Relaxed structures: HfW2TiO8

In HfW2TiO8, a fraction x of the W atoms was replaced by Mo. Every composition used one cell of 12 atoms with 2 of these sites, and the atoms and the lattice relaxed.

HfW2TiO8 (P2/m), unstable to distortion according to a learned potential, relaxed in PBEsol (VASP):
{"group": "P2/m", "cell": {"a": 4.812, "b": 2.928, "c": 9.631, "beta": 91.46}, "sites": [["Hf", "1g", 0.5, 0, 0.5], ["O", "2m", 0.1901, 0, 0.6484], ["O", "2m", 0.2175, 0, 0.148], ["O", "2n", 0.2924, 0.5, 0.9015], ["O", "2n", 0.2944, 0.5, 0.3925], ["Ti", "1d", 0.5, 0, 0], ["W", "2n", 0.0044, 0.5, 0.7605]]}
